Hexagonal V4Au3 from first principles

V4Au3 was built from Nb4Cu3 (P6/mmm) by replacing Cu by Au, then replacing Nb by V.

Method
Our DFT code relaxed the cell in r2SCAN, with our DFT code's soft PAW datasets, plane waves to 500 eV, Gaussian smearing of 0.1 eV. A copy was also relaxed with the hybrid HSE06 (our DFT code), PBEsol (our DFT code) and the machine-learned potential PET-OMat-S.

Computing times, on virtual CPUs of a shared AMD EPYC server
Method | k-points | One run
r2SCAN (our DFT code) | 9×9×8 | 48 s on 1 CPU
PBEsol (our DFT code) | 9×9×8 | 39 s on 1 CPU
r2SCAN (VASP) | 9×9×8 | not given
mTASK (VASP) | 9×9×8 | not given
HSE06 (our DFT code) | 7×7×7 | 53 s on 6 CPUs
HISS (our DFT code) | 7×7×7 | 48 s on 6 CPUs
PET-OMat-S | n/a | under 1 s on 1 CPU
One run is the wall time to compute the 7-atom cell from scratch, at fixed geometry with those k-points, plus any analysis of its bands, orbitals and charges, which differs between methods.

A machine-learned potential finds that this structure, once disturbed, distorts and gains at least 163 meV per atom. HSE06 tends to make a metal's bands too wide and its moments too large, so a GGA is often nearer to measurement. The density of states is a broadened average over interpolated bands, and can be 20% or more from the value at the Fermi level itself.

Structure
Hexagonal, P6/mmm (No. 191), with a = 5.191 Å, c = 4.717 Å
Au 3g (0, 1/2, 1/2)
V 2c (1/3, 2/3, 0), 2e (0, 0, 0.204)

Stability
At 0 K, r2SCAN finds it unstable, with imaginary vibration at the zone centre (down to 27i cm⁻¹). In r2SCAN it is unstable against its elements.

Properties
Formation energy (eV/atom): r2SCAN gives 0.278, HSE06 gives 0.347, PBEsol gives 0.251, PET-OMat-S gives 0.234
Volume per atom (Å³): r2SCAN gives 15.72, HSE06 gives 15.63, PBEsol gives 15.40, PET-OMat-S gives 16.33
Bulk modulus (GPa): PBEsol gives 185, PET-OMat-S gives 146
Density of states within 0.4 eV of E_F (states/eV per atom): r2SCAN gives 1.25, HSE06 gives 0.91, PBEsol gives 1.30
Shear modulus (GPa): PBEsol gives 66, PET-OMat-S gives 64
Debye temperature from elasticity (K): PBEsol gives 313, PET-OMat-S gives 310

It has no band gap in r2SCAN, and the states at the Fermi level are mainly V d. It has none in HSE06 or HISS either.